Relaxed structures: Mo2SeTe3

A uniaxial stress strained Mo2SeTe3 along [100]. Positive strain is tensile. Indices refer to the conventional cell of the ordered crystal (Pm). The atoms and the rest of the lattice relaxed, so that the only stress is the imposed one.

Mo2SeTe3 (Pm), relaxed in LDA (VASP):
{"group": "Pm", "cell": {"a": 6.295, "b": 3.352, "c": 6.632, "beta": 91.15}, "sites": [["Mo", "1a", 0.0005, 0, 0.9994], ["Mo", "1b", 0.6385, 0.5, 0.9762], ["Se", "1b", 0.9094, 0.5, 0.2592], ["Te", "1a", 0.3904, 0, 0.2116], ["Te", "1a", 0.7326, 0, 0.6802], ["Te", "1b", 0.2492, 0.5, 0.7658]]}

Mo2SeTe3 (Pm), relaxed in vdW-DF2 (VASP):
{"group": "Pm", "cell": {"a": 6.517, "b": 3.585, "c": 7.327, "beta": 90.32}, "sites": [["Mo", "1a", 0.9978, 0, 0.0007], ["Mo", "1b", 0.6411, 0.5, 0.9731], ["Se", "1b", 0.905, 0.5, 0.2412], ["Te", "1a", 0.3943, 0, 0.2018], ["Te", "1a", 0.7366, 0, 0.6989], ["Te", "1b", 0.2459, 0.5, 0.7769]]}

Mo2SeTe3 (Pm), relaxed in r2SCAN+rVV10 (our DFT code):
{"group": "Pm", "cell": {"a": 6.303, "b": 3.41, "c": 7.033, "beta": 90.88}, "sites": [["Mo", "1a", 0.9992, 0, 0.0003], ["Mo", "1b", 0.6394, 0.5, 0.9741], ["Se", "1b", 0.9067, 0.5, 0.2458], ["Te", "1a", 0.3928, 0, 0.2033], ["Te", "1a", 0.7349, 0, 0.6946], ["Te", "1b", 0.2476, 0.5, 0.7743]]}

Mo2SeTe3 (Pm), relaxed in HSE06+D3(BJ) (our DFT code):
{"group": "Pm", "cell": {"a": 6.239, "b": 3.348, "c": 6.436, "beta": 90.96}, "sites": [["Mo", "1a", 0.0006, 0, 0.9988], ["Mo", "1b", 0.6385, 0.5, 0.977], ["Se", "1b", 0.9119, 0.5, 0.2658], ["Te", "1a", 0.389, 0, 0.2182], ["Te", "1a", 0.7312, 0, 0.6744], ["Te", "1b", 0.2495, 0.5, 0.7583]]}

Mo2SeTe3 (Pm), -3% uniaxial strain along [100], relaxed in r2SCAN+D3(BJ) (our DFT code):
{"group": "Pm", "cell": {"a": 6.111, "b": 3.448, "c": 7.053, "beta": 90.53}, "sites": [["Mo", "1a", 0.9992, 0, 0.9985], ["Mo", "1b", 0.6394, 0.5, 0.0271], ["Se", "1b", 0.9014, 0.5, 0.7539], ["Te", "1a", 0.3906, 0, 0.7949], ["Te", "1a", 0.7408, 0, 0.3057], ["Te", "1b", 0.2493, 0.5, 0.2274]]}

Mo2SeTe3 (Pm), -3% uniaxial strain along [100], relaxed in rVV10 (our DFT code):
{"group": "Pm", "cell": {"a": 6.219, "b": 3.508, "c": 7.059, "beta": 90.1}, "sites": [["Mo", "1a", 0.9988, 0, 0.0021], ["Mo", "1b", 0.6399, 0.5, 0.9725], ["Se", "1b", 0.9047, 0.5, 0.2507], ["Te", "1a", 0.3932, 0, 0.2082], ["Te", "1a", 0.7375, 0, 0.6894], ["Te", "1b", 0.2465, 0.5, 0.7696]]}

Mo2SeTe3 (Pm), -3% uniaxial strain along [100], relaxed in LDA (VASP):
{"group": "Pm", "cell": {"a": 6.105, "b": 3.379, "c": 6.861, "beta": 90.08}, "sites": [["Mo", "1a", 0.9993, 0, 0.9983], ["Mo", "1b", 0.6392, 0.5, 0.0266], ["Se", "1b", 0.9026, 0.5, 0.747], ["Te", "1a", 0.3898, 0, 0.7915], ["Te", "1a", 0.7397, 0, 0.3131], ["Te", "1b", 0.2499, 0.5, 0.2309]]}

Mo2SeTe3 (Pm), -3% uniaxial strain along [100], relaxed in vdW-DF2 (VASP):
{"group": "Pm", "cell": {"a": 6.324, "b": 3.624, "c": 7.422, "beta": 91.79}, "sites": [["Mo", "1a", 0.9972, 0, 0.9982], ["Mo", "1b", 0.6414, 0.5, 0.0281], ["Se", "1b", 0.8957, 0.5, 0.7605], ["Te", "1a", 0.3883, 0, 0.7986], ["Te", "1a", 0.7466, 0, 0.2995], ["Te", "1b", 0.2514, 0.5, 0.2226]]}

Mo2SeTe3 (Pm), -3% uniaxial strain along [100], relaxed in HSE06+D3(BJ) (our DFT code):
{"group": "Pm", "cell": {"a": 6.05, "b": 3.373, "c": 6.593, "beta": 90.08}, "sites": [["Mo", "1a", 0.0003, 0, 0.0011], ["Mo", "1b", 0.6384, 0.5, 0.9742], ["Se", "1b", 0.9069, 0.5, 0.2617], ["Te", "1a", 0.3898, 0, 0.2175], ["Te", "1a", 0.7364, 0, 0.6786], ["Te", "1b", 0.2488, 0.5, 0.7593]]}

Mo2SeTe3 (Pm), -1.5% uniaxial strain along [100], relaxed in r2SCAN+D3(BJ) (our DFT code):
{"group": "Pm", "cell": {"a": 6.205, "b": 3.429, "c": 7.008, "beta": 90.3}, "sites": [["Mo", "1a", 0.9993, 0, 0.001], ["Mo", "1b", 0.6394, 0.5, 0.9735], ["Se", "1b", 0.9049, 0.5, 0.2471], ["Te", "1a", 0.392, 0, 0.2049], ["Te", "1a", 0.7371, 0, 0.6933], ["Te", "1b", 0.248, 0.5, 0.7728]]}

Mo2SeTe3 (Pm), -1.5% uniaxial strain along [100], relaxed in rVV10 (our DFT code):
{"group": "Pm", "cell": {"a": 6.314, "b": 3.489, "c": 7.007, "beta": 90.68}, "sites": [["Mo", "1a", 0.9988, 0, 0.0015], ["Mo", "1b", 0.64, 0.5, 0.9733], ["Se", "1b", 0.9072, 0.5, 0.2518], ["Te", "1a", 0.3936, 0, 0.2082], ["Te", "1a", 0.7349, 0, 0.6882], ["Te", "1b", 0.2462, 0.5, 0.7695]]}

Mo2SeTe3 (Pm), -1.5% uniaxial strain along [100], relaxed in LDA (VASP):
{"group": "Pm", "cell": {"a": 6.199, "b": 3.363, "c": 6.763, "beta": 90.68}, "sites": [["Mo", "1a", 0.9997, 0, 0.0008], ["Mo", "1b", 0.639, 0.5, 0.9745], ["Se", "1b", 0.9065, 0.5, 0.2557], ["Te", "1a", 0.3907, 0, 0.2097], ["Te", "1a", 0.7356, 0, 0.684], ["Te", "1b", 0.249, 0.5, 0.7678]]}

Mo2SeTe3 (Pm), -1.5% uniaxial strain along [100], relaxed in vdW-DF2 (VASP):
{"group": "Pm", "cell": {"a": 6.418, "b": 3.604, "c": 7.374, "beta": 90.35}, "sites": [["Mo", "1a", 0.9976, 0, 0.9986], ["Mo", "1b", 0.6412, 0.5, 0.0277], ["Se", "1b", 0.9021, 0.5, 0.7595], ["Te", "1a", 0.3929, 0, 0.7986], ["Te", "1a", 0.7397, 0, 0.3004], ["Te", "1b", 0.2471, 0.5, 0.2227]]}

Mo2SeTe3 (Pm), -1.5% uniaxial strain along [100], relaxed in HSE06+D3(BJ) (our DFT code):
{"group": "Pm", "cell": {"a": 6.143, "b": 3.359, "c": 6.511, "beta": 90.53}, "sites": [["Mo", "1a", 0.0006, 0, 0.9997], ["Mo", "1b", 0.6383, 0.5, 0.9758], ["Se", "1b", 0.9099, 0.5, 0.2638], ["Te", "1a", 0.3893, 0, 0.2179], ["Te", "1a", 0.7333, 0, 0.6764], ["Te", "1b", 0.2491, 0.5, 0.7588]]}

Mo2SeTe3 (Pm), +1.5% uniaxial strain along [100], relaxed in r2SCAN+D3(BJ) (our DFT code):
{"group": "Pm", "cell": {"a": 6.393, "b": 3.387, "c": 6.916, "beta": 91.24}, "sites": [["Mo", "1a", 0.9998, 0, 0.9991], ["Mo", "1b", 0.639, 0.5, 0.9756], ["Se", "1b", 0.9085, 0.5, 0.2487], ["Te", "1a", 0.3923, 0, 0.2059], ["Te", "1a", 0.733, 0, 0.6914], ["Te", "1b", 0.248, 0.5, 0.7717]]}

Mo2SeTe3 (Pm), +1.5% uniaxial strain along [100], relaxed in rVV10 (our DFT code):
{"group": "Pm", "cell": {"a": 6.506, "b": 3.453, "c": 6.888, "beta": 91.29}, "sites": [["Mo", "1a", 0.9992, 0, 0.9993], ["Mo", "1b", 0.6398, 0.5, 0.9757], ["Se", "1b", 0.9098, 0.5, 0.2541], ["Te", "1a", 0.3925, 0, 0.2097], ["Te", "1a", 0.7321, 0, 0.6858], ["Te", "1b", 0.2472, 0.5, 0.7679]]}

Mo2SeTe3 (Pm), +1.5% uniaxial strain along [100], relaxed in LDA (VASP):
{"group": "Pm", "cell": {"a": 6.388, "b": 3.339, "c": 6.543, "beta": 91.51}, "sites": [["Mo", "1a", 0.0013, 0, 0.998], ["Mo", "1b", 0.6379, 0.5, 0.9779], ["Se", "1b", 0.911, 0.5, 0.2612], ["Te", "1a", 0.39, 0, 0.2128], ["Te", "1a", 0.7308, 0, 0.6781], ["Te", "1b", 0.2496, 0.5, 0.7645]]}

Mo2SeTe3 (Pm), +1.5% uniaxial strain along [100], relaxed in vdW-DF2 (VASP):
{"group": "Pm", "cell": {"a": 6.612, "b": 3.569, "c": 7.277, "beta": 90.89}, "sites": [["Mo", "1a", 0.9979, 0, 0.9998], ["Mo", "1b", 0.6411, 0.5, 0.9741], ["Se", "1b", 0.9077, 0.5, 0.242], ["Te", "1a", 0.3955, 0, 0.2026], ["Te", "1a", 0.7336, 0, 0.698], ["Te", "1b", 0.2448, 0.5, 0.776]]}

Mo2SeTe3 (Pm), +1.5% uniaxial strain along [100], relaxed in HSE06+D3(BJ) (our DFT code):
{"group": "Pm", "cell": {"a": 6.33, "b": 3.334, "c": 6.379, "beta": 91.32}, "sites": [["Mo", "1a", 0.0009, 0, 0.9978], ["Mo", "1b", 0.6382, 0.5, 0.9781], ["Se", "1b", 0.9132, 0.5, 0.2671], ["Te", "1a", 0.3884, 0, 0.2185], ["Te", "1a", 0.7299, 0, 0.673], ["Te", "1b", 0.2499, 0.5, 0.7579]]}

Mo2SeTe3 (Pm), +3% uniaxial strain along [100], relaxed in r2SCAN+D3(BJ) (our DFT code):
{"group": "Pm", "cell": {"a": 6.487, "b": 3.359, "c": 6.882, "beta": 91.5}, "sites": [["Mo", "1a", 0.0006, 0, 0.9977], ["Mo", "1b", 0.6382, 0.5, 0.9771], ["Se", "1b", 0.9088, 0.5, 0.249], ["Te", "1a", 0.3919, 0, 0.2068], ["Te", "1a", 0.7325, 0, 0.6911], ["Te", "1b", 0.2486, 0.5, 0.7708]]}

Mo2SeTe3 (Pm), +3% uniaxial strain along [100], relaxed in rVV10 (our DFT code):
{"group": "Pm", "cell": {"a": 6.602, "b": 3.433, "c": 6.836, "beta": 91.53}, "sites": [["Mo", "1a", 0.9998, 0, 0.9979], ["Mo", "1b", 0.6393, 0.5, 0.9773], ["Se", "1b", 0.9106, 0.5, 0.2548], ["Te", "1a", 0.3921, 0, 0.2107], ["Te", "1a", 0.7311, 0, 0.6849], ["Te", "1b", 0.2477, 0.5, 0.7669]]}

Mo2SeTe3 (Pm), +3% uniaxial strain along [100], relaxed in LDA (VASP):
{"group": "Pm", "cell": {"a": 6.459, "b": 3.328, "c": 6.482, "beta": 91.81}, "sites": [["Mo", "1a", 0.9966, 0, 0.0022], ["Mo", "1b", 0.9796, 0.5, 0.6372], ["Se", "1b", 0.2629, 0.5, 0.9121], ["Te", "1a", 0.214, 0, 0.3895], ["Te", "1a", 0.6762, 0, 0.7295], ["Te", "1b", 0.7632, 0.5, 0.2501]]}

Mo2SeTe3 (Pm), +3% uniaxial strain along [100], relaxed in vdW-DF2 (VASP):
{"group": "Pm", "cell": {"a": 6.71, "b": 3.552, "c": 7.228, "beta": 91.03}, "sites": [["Mo", "1a", 0.9978, 0, 0.9987], ["Mo", "1b", 0.6413, 0.5, 0.9753], ["Se", "1b", 0.9081, 0.5, 0.2426], ["Te", "1a", 0.3953, 0, 0.2035], ["Te", "1a", 0.733, 0, 0.6973], ["Te", "1b", 0.245, 0.5, 0.7751]]}

Mo2SeTe3 (Pm), +3% uniaxial strain along [100], relaxed in r2SCAN+rVV10 (our DFT code):
{"group": "Pm", "cell": {"a": 6.49, "b": 3.362, "c": 6.954, "beta": 91.52}, "sites": [["Mo", "1a", 0.0003, 0, 0.9979], ["Mo", "1b", 0.6384, 0.5, 0.9767], ["Se", "1b", 0.9084, 0.5, 0.2468], ["Te", "1a", 0.3923, 0, 0.205], ["Te", "1a", 0.7328, 0, 0.6933], ["Te", "1b", 0.2485, 0.5, 0.7727]]}

Mo2SeTe3 (Pm), +3% uniaxial strain along [100], relaxed in HSE06+D3(BJ) (our DFT code):
{"group": "Pm", "cell": {"a": 6.332, "b": 3.313, "c": 6.423, "beta": 91.64}, "sites": [["Mo", "1a", 0.9966, 0, 0.0018], ["Mo", "1b", 0.9795, 0.5, 0.6376], ["Se", "1b", 0.2679, 0.5, 0.9136], ["Te", "1a", 0.2192, 0, 0.388], ["Te", "1a", 0.6721, 0, 0.7292], ["Te", "1b", 0.7572, 0.5, 0.2504]]}

Mo2SeTe3 (Pm), +3% uniaxial strain along [100], other dimensions held, relaxed in r2SCAN+D3(BJ) (our DFT code):
{"group": "Pm", "cell": {"a": 6.49, "b": 3.41, "c": 6.958, "beta": 90.9}, "sites": [["Mo", "1a", 0.9996, 0, 0.9984], ["Mo", "1b", 0.6393, 0.5, 0.9761], ["Se", "1b", 0.9066, 0.5, 0.2453], ["Te", "1a", 0.3912, 0, 0.2027], ["Te", "1a", 0.7346, 0, 0.6947], ["Te", "1b", 0.2494, 0.5, 0.7752]]}

Mo2SeTe3 (Pm), +3% uniaxial strain along [100], other dimensions held, relaxed in rVV10 (our DFT code):
{"group": "Pm", "cell": {"a": 6.605, "b": 3.472, "c": 6.946, "beta": 91.04}, "sites": [["Mo", "1a", 0.9989, 0, 0.9986], ["Mo", "1b", 0.6402, 0.5, 0.9763], ["Se", "1b", 0.9082, 0.5, 0.2503], ["Te", "1a", 0.3918, 0, 0.2065], ["Te", "1a", 0.7333, 0, 0.6894], ["Te", "1b", 0.2483, 0.5, 0.7716]]}

Mo2SeTe3 (Pm), +3% uniaxial strain along [100], other dimensions held, relaxed in LDA (VASP):
{"group": "Pm", "cell": {"a": 6.484, "b": 3.35, "c": 6.642, "beta": 91.22}, "sites": [["Mo", "1a", 0.0012, 0, 0.9972], ["Mo", "1b", 0.6381, 0.5, 0.9784], ["Se", "1b", 0.9083, 0.5, 0.2557], ["Te", "1a", 0.389, 0, 0.2083], ["Te", "1a", 0.7329, 0, 0.6834], ["Te", "1b", 0.2513, 0.5, 0.7695]]}

Mo2SeTe3 (Pm), +3% uniaxial strain along [100], other dimensions held, relaxed in vdW-DF2 (VASP):
{"group": "Pm", "cell": {"a": 6.713, "b": 3.585, "c": 7.329, "beta": 90.1}, "sites": [["Mo", "1a", 0.9973, 0, 0.9989], ["Mo", "1b", 0.6417, 0.5, 0.9749], ["Se", "1b", 0.9038, 0.5, 0.2383], ["Te", "1a", 0.3929, 0, 0.2], ["Te", "1a", 0.7374, 0, 0.7015], ["Te", "1b", 0.2475, 0.5, 0.779]]}

Mo2SeTe3 (Pm), +3% uniaxial strain along [100], other dimensions held, relaxed in HSE06+D3(BJ) (our DFT code):
{"group": "Pm", "cell": {"a": 6.425, "b": 3.348, "c": 6.435, "beta": 90.97}, "sites": [["Mo", "1a", 0.0006, 0, 0.9971], ["Mo", "1b", 0.6386, 0.5, 0.9787], ["Se", "1b", 0.9109, 0.5, 0.2632], ["Te", "1a", 0.3873, 0, 0.2157], ["Te", "1a", 0.7315, 0, 0.6766], ["Te", "1b", 0.2517, 0.5, 0.7612]]}
